Relaxed structures: Sc6AlN7

In Sc6AlN7, every Al atom was replaced by B, Ga or In. Each began in the structure of Sc6AlN7, and the atoms and the lattice relaxed within its symmetry.

Sc6InN7 (C2/m), relaxed in PBEsol:
{"group": "C2/m", "cell": {"a": 13.857, "b": 3.183, "c": 7.774, "beta": 112.11}, "sites": [["In", "2a", 0, 0, 0], ["N", "2c", 0, 0, 0.5], ["N", "4i", 0.075, 0.5, 0.2253], ["N", "4i", 0.1461, 0, 0.925], ["N", "4i", 0.2148, 0.5, 0.6446], ["Sc", "4i", 0.0717, 0.5, 0.7134], ["Sc", "4i", 0.1431, 0, 0.4292], ["Sc", "4i", 0.215, 0.5, 0.1435]]}
